Ir4Bi4TeSe3 (R3)

Ir4Bi4TeSe3 was derived from IrAsTe (P213) by replacing 75% of the Te by Se in an ordered pattern, then replacing As by Bi.

How was it computed?
Our DFT code relaxed the cell in HSE06, with our DFT code's soft PAW datasets, plane waves to 420 eV, Gaussian smearing of 0.02 eV, and energies, forces and stresses corrected to twice the k-points along each axis by r2SCAN's change. That geometry also served for r2SCAN+SOC (our DFT code). A copy was also relaxed with r2SCAN (our DFT code).

Computing times, on virtual CPUs of a shared AMD EPYC server
Method | k-points | One run
HSE06 (our DFT code) | 3×3×3 | 57 s on 2 CPUs
r2SCAN (our DFT code) | 4×4×4 | 69 s on 1 CPU
r2SCAN+SOC (our DFT code) | 4×4×4 | 2.7 min on 6 CPUs
mBEEF (VASP) | 4×4×4 | not given
HISS (our DFT code) | 3×3×3 | 66 s on 2 CPUs
One run is the wall time to compute the 12-atom cell from scratch, at fixed geometry with those k-points, plus any analysis of its bands, orbitals and charges, which differs between methods. Semilocal runs correct the energies, forces and stresses of HSE06 (our DFT code) and HISS (our DFT code) for a coarse k-mesh, and a single run's time leaves them out.

The HSE06 k-mesh is coarse, which can put its gap about 0.05 eV off.

What does the calculation predict?
Property | Method and value
Band gap (eV) | HSE06 gives 0.99, r2SCAN gives 0.58, r2SCAN+SOC gives 0.49
Formation energy (eV/atom) | HSE06 gives −0.393, r2SCAN gives −0.294
Volume per atom (Å³) | HSE06 gives 21.47, r2SCAN gives 21.91
Harmonic-mean electron mass (m_e) | r2SCAN gives 0.476
Harmonic-mean hole mass (m_e) | r2SCAN gives 0.32

In HSE06 the gap is indirect. Local-orbital optB88-vdW in the program CP2K disagrees on the harmonic-mean electron mass, giving 0.222 m_e. mBEEF in the program VASP disagrees on the harmonic-mean electron mass, giving 0.223 m_e.

What is known of its stability?
At 0 K, HSE06 finds no imaginary vibration at the zone centre.

Where are the atoms?
Trigonal, R3 (No. 146, hexagonal axes), with a = 9.035 Å, c = 10.936 Å
Bi 3a (0, 0, 0.6358), 9b (0.2491, 0.2528, 0.1227)
Te 3a (0, 0, 0.3769)
Se 9b (0.4134, 0.0860, 0.2070)
Ir 3a (0, 0, 0.9871), 9b (0.0044, 0.4889, 0.0037)